Crystal record: LaRhZn (P-62m)

This crystal was modelled from LaIrZn (P-62m) by replacing Ir by Rh.

Structure relaxed by r2SCAN in the program VASP. Also run on that structure: the hybrid HSE06 (VASP). Relaxed separately: PBEsol (Quantum ESPRESSO) and the machine-learned potential SevenNet-0.

Computing times, on virtual CPUs of a shared Intel Xeon server
Method | k-points | One run
r2SCAN (VASP) | 5×5×8 | not given
PBEsol (Quantum ESPRESSO) | 5×5×8 | 3.5 min on 8 CPUs
MS2 (VASP) | 5×5×8 | not given
HLE17 (VASP) | 5×5×8 | not given
HSE06 (VASP) | 6×6×8 | not given
SevenNet-0 | n/a | under 1 s on 1 CPU
One run is the wall time to compute the 9-atom cell from scratch, at fixed geometry with those k-points, plus any analysis of its bands, orbitals and charges, which differs between methods. HSE06 (VASP) takes its exact exchange from every second k-point along each axis.

HSE06 tends to make a metal's bands too wide and its moments too large, so a GGA is often nearer to measurement. The density of states is a broadened average over interpolated bands, and can be 20% or more from the value at the Fermi level itself. A review of the runs doubts the density of states from HLE17 (VASP), as the average over energy may be far from the value at the Fermi level itself, and can even change the other way.

The crystal is hexagonal (P-62m). Its primitive cell in POSCAR format:
LaRhZn
1.0
7.2697 0 0
-3.6349 6.2958 0
0 0 4.066
Zn La Rh
3 3 3
Direct
0 0.2297 0.5
0.2297 0 0.5
0.7703 0.7703 0.5
0 0.5847 0
0.5847 0 0
0.4153 0.4153 0
0 0 0
0.6667 0.3333 0.5
0.3333 0.6667 0.5

At 0 K, SevenNet-0 finds no imaginary vibration in a supercell of 18 atoms.

Formation energy (eV/atom): r2SCAN gives −0.693, PBEsol gives −0.607, SevenNet-0 gives −0.678
Volume per atom (Å³): r2SCAN gives 20.68, PBEsol gives 19.96, SevenNet-0 gives 21.06
Bulk modulus (GPa): SevenNet-0 gives 84
Density of states at E_F (states/eV per atom): r2SCAN gives 0.48, HSE06 gives 0.38, PBEsol gives 0.50

It has no band gap in r2SCAN. It has none in HSE06 either. HLE17 in the program VASP disagrees on the density of states at E_F, giving 0.71 states/eV per atom.

A sample of this composition has been made, with a cell that fits Pnma (Hermes et al., 2008).